Relaxed structures: Cs2YbCl4

In Cs2YbCl4, a fraction x of the Cl atoms was replaced by Br. Every composition used one cell of 7 atoms with 4 of these sites, and the atoms and the lattice relaxed.

Cs2YbCl4 (I4/mmm), relaxed in r2SCAN (VASP):
{"group": "I4/mmm", "cell": {"a": 5.313, "c": 17.27}, "sites": [["Cl", "4c", 0, 0.5, 0], ["Cl", "4e", 0, 0, 0.1559], ["Cs", "4e", 0, 0, 0.3564], ["Yb", "2a", 0, 0, 0]]}

Cs2YbCl4 (I4/mmm), relaxed in PBEsol (VASP):
{"group": "I4/mmm", "cell": {"a": 5.267, "c": 17.0}, "sites": [["Cl", "4c", 0, 0.5, 0], ["Cl", "4e", 0, 0, 0.1568], ["Cs", "4e", 0, 0, 0.3569], ["Yb", "2a", 0, 0, 0]]}

Cs2YbCl4 (I4/mmm), relaxed in LAK (VASP):
{"group": "I4/mmm", "cell": {"a": 5.315, "c": 17.255}, "sites": [["Cl", "4c", 0, 0.5, 0], ["Cl", "4e", 0, 0, 0.1569], ["Cs", "4e", 0, 0, 0.3558], ["Yb", "2a", 0, 0, 0]]}

Cs2YbCl4 (I4/mmm), relaxed in HSE06 (VASP):
{"group": "I4/mmm", "cell": {"a": 5.363, "c": 17.358}, "sites": [["Cl", "4c", 0, 0.5, 0], ["Cl", "4e", 0, 0, 0.1559], ["Cs", "4e", 0, 0, 0.356], ["Yb", "2a", 0, 0, 0]]}

Cs2YbBrCl3 (Immm), relaxed in PBEsol (VASP):
{"group": "Immm", "cell": {"a": 5.28, "b": 5.538, "c": 17.023}, "sites": [["Br", "2d", 0, 0.5, 0], ["Cl", "2b", 0, 0.5, 0.5], ["Cl", "4i", 0, 0, 0.1565], ["Cs", "4i", 0, 0, 0.355], ["Yb", "2a", 0, 0, 0]]}

Cs2YbBrCl3 (Immm), relaxed in LAK (VASP):
{"group": "Immm", "cell": {"a": 5.327, "b": 5.591, "c": 17.317}, "sites": [["Br", "2d", 0, 0.5, 0], ["Cl", "2b", 0, 0.5, 0.5], ["Cl", "4i", 0, 0, 0.1563], ["Cs", "4i", 0, 0, 0.3537], ["Yb", "2a", 0, 0, 0]]}

Cs2YbBrCl3 (Immm), relaxed in HSE06 (VASP):
{"group": "Immm", "cell": {"a": 5.374, "b": 5.645, "c": 17.357}, "sites": [["Br", "2d", 0, 0.5, 0], ["Cl", "2b", 0, 0.5, 0.5], ["Cl", "4i", 0, 0, 0.1557], ["Cs", "4i", 0, 0, 0.3541], ["Yb", "2a", 0, 0, 0]]}

Cs2YbBr3Cl (Immm), relaxed in r2SCAN (VASP):
{"group": "Immm", "cell": {"a": 5.333, "b": 5.611, "c": 18.133}, "sites": [["Br", "2d", 0, 0.5, 0], ["Br", "4i", 0, 0, 0.1579], ["Cl", "2b", 0, 0.5, 0.5], ["Cs", "4i", 0, 0, 0.358], ["Yb", "2a", 0, 0, 0]]}

Cs2YbBr3Cl (Immm), relaxed in PBEsol (VASP):
{"group": "Immm", "cell": {"a": 5.281, "b": 5.555, "c": 17.841}, "sites": [["Br", "2d", 0, 0.5, 0], ["Br", "4i", 0, 0, 0.1587], ["Cl", "2b", 0, 0.5, 0.5], ["Cs", "4i", 0, 0, 0.3584], ["Yb", "2a", 0, 0, 0]]}

Cs2YbBr3Cl (Immm), relaxed in LAK (VASP):
{"group": "Immm", "cell": {"a": 5.338, "b": 5.62, "c": 18.111}, "sites": [["Br", "2d", 0, 0.5, 0], ["Br", "4i", 0, 0, 0.1593], ["Cl", "2b", 0, 0.5, 0.5], ["Cs", "4i", 0, 0, 0.3574], ["Yb", "2a", 0, 0, 0]]}

Cs2YbBr3Cl (Immm), relaxed in HSE06 (VASP):
{"group": "Immm", "cell": {"a": 5.375, "b": 5.664, "c": 18.244}, "sites": [["Br", "2d", 0, 0.5, 0], ["Br", "4i", 0, 0, 0.1577], ["Cl", "2b", 0, 0.5, 0.5], ["Cs", "4i", 0, 0, 0.3574], ["Yb", "2a", 0, 0, 0]]}

Cs2YbBr4 (I4/mmm), relaxed in PBEsol (VASP):
{"group": "I4/mmm", "cell": {"a": 5.558, "c": 17.759}, "sites": [["Br", "4c", 0, 0.5, 0], ["Br", "4e", 0, 0, 0.1589], ["Cs", "4e", 0, 0, 0.3584], ["Yb", "2a", 0, 0, 0]]}

Cs2YbBr4 (I4/mmm), relaxed in LAK (VASP):
{"group": "I4/mmm", "cell": {"a": 5.623, "c": 18.056}, "sites": [["Br", "4c", 0, 0.5, 0], ["Br", "4e", 0, 0, 0.1593], ["Cs", "4e", 0, 0, 0.3572], ["Yb", "2a", 0, 0, 0]]}

Cs2YbBr4 (I4/mmm), relaxed in HSE06 (VASP):
{"group": "I4/mmm", "cell": {"a": 5.664, "c": 18.147}, "sites": [["Br", "4c", 0, 0.5, 0], ["Br", "4e", 0, 0, 0.158], ["Cs", "4e", 0, 0, 0.3574], ["Yb", "2a", 0, 0, 0]]}
